Relaxed structures: TaRh2

In TaRh2, every Rh atom was replaced by Co, Ni or Au. Each began in the structure of TaRh2, and the atoms and the lattice relaxed within its symmetry.

TaCo2 (Cmmm), relaxed in r2SCAN (VASP):
{"group": "Cmmm", "cell": {"a": 3.66, "b": 11.408, "c": 3.575}, "sites": [["Co", "2a", 0, 0, 0], ["Co", "2c", 0, 0.5, 0.5], ["Co", "4j", 0, 0.1628, 0.5], ["Ta", "4i", 0, 0.3483, 0]]}

TaCo2 (Cmmm), relaxed in PBEsol (VASP):
{"group": "Cmmm", "cell": {"a": 3.645, "b": 11.356, "c": 3.558}, "sites": [["Co", "2a", 0, 0, 0], ["Co", "2c", 0, 0.5, 0.5], ["Co", "4j", 0, 0.1626, 0.5], ["Ta", "4i", 0, 0.3481, 0]]}

TaNi2 (Cmmm), relaxed in r2SCAN (VASP):
{"group": "Cmmm", "cell": {"a": 3.66, "b": 11.442, "c": 3.687}, "sites": [["Ni", "2a", 0, 0, 0], ["Ni", "2c", 0, 0.5, 0.5], ["Ni", "4j", 0, 0.1649, 0.5], ["Ta", "4i", 0, 0.3428, 0]]}

TaNi2 (Cmmm), relaxed in PBEsol (VASP):
{"group": "Cmmm", "cell": {"a": 3.649, "b": 11.359, "c": 3.676}, "sites": [["Ni", "2a", 0, 0, 0], ["Ni", "2c", 0, 0.5, 0.5], ["Ni", "4j", 0, 0.1651, 0.5], ["Ta", "4i", 0, 0.3427, 0]]}

TaAu2 (Cmmm), relaxed in PBEsol (VASP):
{"group": "Cmmm", "cell": {"a": 4.044, "b": 12.422, "c": 4.1}, "sites": [["Au", "2a", 0, 0, 0], ["Au", "2c", 0, 0.5, 0.5], ["Au", "4j", 0, 0.1708, 0.5], ["Ta", "4i", 0, 0.3292, 0]]}

TaAu2 (Cmmm), held on the lattice of TaRh2, relaxed in r2SCAN (VASP):
{"group": "Cmmm", "cell": {"a": 3.917, "b": 12.007, "c": 3.814}, "sites": [["Au", "2a", 0, 0, 0], ["Au", "2c", 0, 0.5, 0.5], ["Au", "4j", 0, 0.1675, 0.5], ["Ta", "4i", 0, 0.3299, 0]]}

TaAu2 (Cmmm), held on the lattice of TaRh2, relaxed in PBEsol (VASP):
{"group": "Cmmm", "cell": {"a": 3.889, "b": 11.924, "c": 3.799}, "sites": [["Au", "2a", 0, 0, 0], ["Au", "2c", 0, 0.5, 0.5], ["Au", "4j", 0, 0.1677, 0.5], ["Ta", "4i", 0, 0.3303, 0]]}
